Relaxed structures: Zn2HfO4

In Zn2HfO4, one O atom in 16 was replaced by N, P or Cl. All runs used one cell of 28 atoms, in which the atoms and the lattice relaxed.

Zn2HfO4 (I41/amd), relaxed in PBEsol (VASP):
{"group": "I4_1/amd", "origin": 2, "cell": {"a": 6.115, "c": 8.651}, "sites": [["Hf", "4a", 0, 0.25, 0.875], ["O", "16h", 0, 0.0114, 0.2557], ["Zn", "8d", 0, 0, 0.5]]}

Zn2HfO4 (I41/amd), relaxed in r2SCAN (VASP):
{"group": "I4_1/amd", "origin": 2, "cell": {"a": 6.127, "c": 8.66}, "sites": [["Hf", "4a", 0, 0.25, 0.875], ["O", "16h", 0, 0.0111, 0.2555], ["Zn", "8d", 0, 0, 0.5]]}

N substituting for O in Zn2HfO4 (I41/amd), 1 in 16, spin-polarized, relaxed in PBEsol (VASP):
28
Lattice="0.0123 -4.3245 -4.3245 0 -4.3161 4.3161 -8.677 0.0123 0.0123" pbc="T T T"
O -7.633 -5.351 -3.27
O -0.975 -3.286 -3.286
O -3.181 -5.455 -3.177
Zn -1.071 -5.403 -3.238
Zn -7.546 -3.227 -3.227
N -5.498 -3.161 -3.161
Hf -2.14 -2.164 -2.164
Zn -1.071 -7.554 -1.087
O -3.181 -7.493 -1.139
O -1.136 -5.454 -1.138
Zn -3.242 -5.395 -1.079
O -7.571 -3.158 -1.091
Zn -5.421 -3.241 -1.124
Zn -7.595 -1.066 -1.066
O -5.498 -1.099 -1.099
O -7.633 -7.586 -1.035
O -5.369 -5.358 -1.042
O -3.279 -3.282 -1.028
O -1.041 -1.021 -1.021
Hf -0.019 -4.317 0
Hf -4.313 -0.001 -0.001
O -3.279 -5.344 1.034
O -5.371 -3.33 0.986
Zn -5.421 -5.44 1.075
Zn -3.253 -3.235 1.081
O -1.145 -3.182 1.134
O -7.571 -5.407 1.158
Hf -6.491 -2.176 2.14

P substituting for O in Zn2HfO4 (I41/amd), 1 in 16, spin-polarized, relaxed in PBEsol (VASP) (doubtful):
28
Lattice="0.0347 -4.372 -4.372 0 -4.3708 4.3708 -8.7409 0.0346 0.0346" pbc="T T T"
P -5.264 -3.377 -3.377
O -0.951 -3.399 -3.399
Zn -0.992 -5.472 -3.178
Zn -7.651 -3.179 -3.179
O -3.068 -5.467 -3.067
Hf -2.475 -2.476 -2.476
Hf -6.517 -6.509 -2.138
O -5.424 -1.167 -1.167
O -1.756 -1.166 -1.166
Zn -0.992 -7.549 -1.102
O -3.068 -7.438 -1.097
Zn -3.3 -5.391 -1.021
O -1.086 -5.417 -1.046
O -5.445 -5.337 -0.966
Zn -5.515 -3.26 -0.994
O -7.655 -3.103 -1.046
Zn -7.439 -0.991 -0.991
O -3.366 -3.277 -0.891
Hf -3.688 -0.476 -0.476
Hf -0.007 -4.274 0.096
O -7.748 -1.096 1.049
Zn -5.515 -5.364 1.11
O -3.366 -5.262 1.094
O -5.427 -3.267 1.104
Zn -3.214 -3.212 1.159
O -1.147 -3.153 1.218
O -7.655 -5.417 1.268
O -7.748 -3.322 3.275

P substituting for O in Zn2HfO4 (I41/amd), 1 in 16, spin-polarized, relaxed in r2SCAN (VASP):
28
Lattice="0.0343 -4.4065 -4.4065 0 -4.3958 4.3958 -8.6934 0.0347 0.0347" pbc="T T T"
P -5.24 -3.381 -3.381
O -0.974 -3.414 -3.414
Zn -1.004 -5.52 -3.216
Zn -7.626 -3.213 -3.213
O -3.069 -5.553 -3.101
Hf -2.413 -2.435 -2.435
Hf -6.494 -6.557 -2.162
O -3.069 -7.497 -1.157
O -5.378 -1.179 -1.179
Zn -1.004 -7.612 -1.124
O -1.059 -5.471 -1.075
O -7.62 -3.121 -1.062
O -1.722 -1.122 -1.122
O -5.438 -5.376 -0.98
Zn -3.269 -5.445 -1.049
Zn -5.476 -3.286 -0.994
Zn -7.408 -1.007 -1.007
O -3.32 -3.326 -0.914
Hf -3.703 -0.43 -0.43
Hf 0 -4.317 0.079
Zn -5.476 -5.39 1.11
O -3.32 -5.31 1.07
O -5.419 -3.293 1.103
Zn -3.195 -3.249 1.147
O -7.706 -1.095 1.051
O -1.118 -3.188 1.208
O -7.62 -5.457 1.275
O -7.706 -3.344 3.301
